Relaxed structures: BS

In BS, every S atom was replaced by Se or Te. Each began in the structure of BS, and the atoms and the lattice relaxed within its symmetry.

BS (R-3m), relaxed in optB88-vdW (VASP):
{"group": "R-3m", "cell": {"a": 3.065, "c": 20.339}, "sites": [["B", "6c", 0, 0, 0.0417], ["S", "6c", 0, 0, 0.2502]]}

BSe (R-3m), relaxed in optB88-vdW (VASP):
{"group": "R-3m", "cell": {"a": 3.284, "c": 21.336}, "sites": [["B", "6c", 0, 0, 0.0393], ["Se", "6c", 0, 0, 0.2501]]}

BTe (R-3m), relaxed in rev-vdW-DF2 (Quantum ESPRESSO):
{"group": "R-3m", "cell": {"a": 3.593, "c": 22.411}, "sites": [["B", "6c", 0, 0, 0.0373], ["Te", "6c", 0, 0, 0.2497]]}

BTe (R-3m), relaxed in optB88-vdW (VASP):
{"group": "R-3m", "cell": {"a": 3.604, "c": 22.543}, "sites": [["B", "6c", 0, 0, 0.0371], ["Te", "6c", 0, 0, 0.2501]]}

BSe (R-3m), held on the lattice of BS, relaxed in r2SCAN+D3(BJ) (VASP):
{"group": "R-3m", "cell": {"a": 3.043, "c": 20.359}, "sites": [["B", "6c", 0, 0, 0.0409], ["Se", "6c", 0, 0, 0.2453]]}

BSe (R-3m), held on the lattice of BS, relaxed in rev-vdW-DF2 (Quantum ESPRESSO):
{"group": "R-3m", "cell": {"a": 3.055, "c": 20.301}, "sites": [["B", "6c", 0, 0, 0.041], ["Se", "6c", 0, 0, 0.2444]]}

BSe (R-3m), held on the lattice of BS, relaxed in optB88-vdW (VASP):
{"group": "R-3m", "cell": {"a": 3.065, "c": 20.359}, "sites": [["B", "6c", 0, 0, 0.0409], ["Se", "6c", 0, 0, 0.2445]]}
